Relaxed structures: CaScIn6

In CaScIn6, every In atom was replaced by Al, Sn, Tl or Pb. Each began in the structure of CaScIn6, and the atoms and the lattice relaxed within its symmetry.

CaScIn6 (P4/mmm), relaxed in PBEsol (VASP):
{"group": "P4/mmm", "cell": {"a": 4.537, "c": 9.089}, "sites": [["Ca", "1a", 0, 0, 0], ["In", "1c", 0.5, 0.5, 0], ["In", "1d", 0.5, 0.5, 0.5], ["In", "4i", 0, 0.5, 0.2583], ["Sc", "1b", 0, 0, 0.5]]}

CaScIn6 (P4/mmm), relaxed in N12 (VASP):
{"group": "P4/mmm", "cell": {"a": 4.54, "c": 9.089}, "sites": [["Ca", "1a", 0, 0, 0], ["In", "1c", 0.5, 0.5, 0], ["In", "1d", 0.5, 0.5, 0.5], ["In", "4i", 0, 0.5, 0.2577], ["Sc", "1b", 0, 0, 0.5]]}

CaScAl6 (P4/mmm), relaxed in PBEsol (VASP):
{"group": "P4/mmm", "cell": {"a": 4.166, "c": 8.31}, "sites": [["Al", "1c", 0.5, 0.5, 0], ["Al", "1d", 0.5, 0.5, 0.5], ["Al", "4i", 0, 0.5, 0.2577], ["Ca", "1a", 0, 0, 0], ["Sc", "1b", 0, 0, 0.5]]}

CaScAl6 (P4/mmm), relaxed in N12 (VASP):
{"group": "P4/mmm", "cell": {"a": 4.188, "c": 8.349}, "sites": [["Al", "1c", 0.5, 0.5, 0], ["Al", "1d", 0.5, 0.5, 0.5], ["Al", "4i", 0, 0.5, 0.2574], ["Ca", "1a", 0, 0, 0], ["Sc", "1b", 0, 0, 0.5]]}

CaScSn6 (P4/mmm), relaxed in N12 (VASP):
{"group": "P4/mmm", "cell": {"a": 4.613, "c": 9.157}, "sites": [["Ca", "1a", 0, 0, 0], ["Sc", "1b", 0, 0, 0.5], ["Sn", "1c", 0.5, 0.5, 0], ["Sn", "1d", 0.5, 0.5, 0.5], ["Sn", "4i", 0, 0.5, 0.2577]]}

CaScTl6 (P4/mmm), relaxed in PBEsol (VASP):
{"group": "P4/mmm", "cell": {"a": 4.663, "c": 9.397}, "sites": [["Ca", "1a", 0, 0, 0], ["Sc", "1b", 0, 0, 0.5], ["Tl", "1c", 0.5, 0.5, 0], ["Tl", "1d", 0.5, 0.5, 0.5], ["Tl", "4i", 0, 0.5, 0.2586]]}

CaScTl6 (P4/mmm), relaxed in N12 (VASP):
{"group": "P4/mmm", "cell": {"a": 4.697, "c": 9.499}, "sites": [["Ca", "1a", 0, 0, 0], ["Sc", "1b", 0, 0, 0.5], ["Tl", "1c", 0.5, 0.5, 0], ["Tl", "1d", 0.5, 0.5, 0.5], ["Tl", "4i", 0, 0.5, 0.2588]]}

CaScPb6 (P4/mmm), relaxed in PBEsol (VASP):
{"group": "P4/mmm", "cell": {"a": 4.827, "c": 9.484}, "sites": [["Ca", "1a", 0, 0, 0], ["Pb", "1c", 0.5, 0.5, 0], ["Pb", "1d", 0.5, 0.5, 0.5], ["Pb", "4i", 0, 0.5, 0.258], ["Sc", "1b", 0, 0, 0.5]]}

CaScPb6 (P4/mmm), relaxed in N12 (VASP):
{"group": "P4/mmm", "cell": {"a": 4.855, "c": 9.539}, "sites": [["Ca", "1a", 0, 0, 0], ["Pb", "1c", 0.5, 0.5, 0], ["Pb", "1d", 0.5, 0.5, 0.5], ["Pb", "4i", 0, 0.5, 0.2583], ["Sc", "1b", 0, 0, 0.5]]}

CaScPb6 (P4/mmm), held on the lattice of CaScIn6, relaxed in r2SCAN (VASP):
{"group": "P4/mmm", "cell": {"a": 4.584, "c": 9.189}, "sites": [["Ca", "1a", 0, 0, 0], ["Pb", "1c", 0.5, 0.5, 0], ["Pb", "1d", 0.5, 0.5, 0.5], ["Pb", "4i", 0, 0.5, 0.2551], ["Sc", "1b", 0, 0, 0.5]]}

CaScPb6 (P4/mmm), held on the lattice of CaScIn6, relaxed in PBEsol (VASP):
{"group": "P4/mmm", "cell": {"a": 4.537, "c": 9.089}, "sites": [["Ca", "1a", 0, 0, 0], ["Pb", "1c", 0.5, 0.5, 0], ["Pb", "1d", 0.5, 0.5, 0.5], ["Pb", "4i", 0, 0.5, 0.2548], ["Sc", "1b", 0, 0, 0.5]]}

CaScPb6 (P4/mmm), held on the lattice of CaScIn6, relaxed in N12 (VASP):
{"group": "P4/mmm", "cell": {"a": 4.54, "c": 9.088}, "sites": [["Ca", "1a", 0, 0, 0], ["Pb", "1c", 0.5, 0.5, 0], ["Pb", "1d", 0.5, 0.5, 0.5], ["Pb", "4i", 0, 0.5, 0.2548], ["Sc", "1b", 0, 0, 0.5]]}
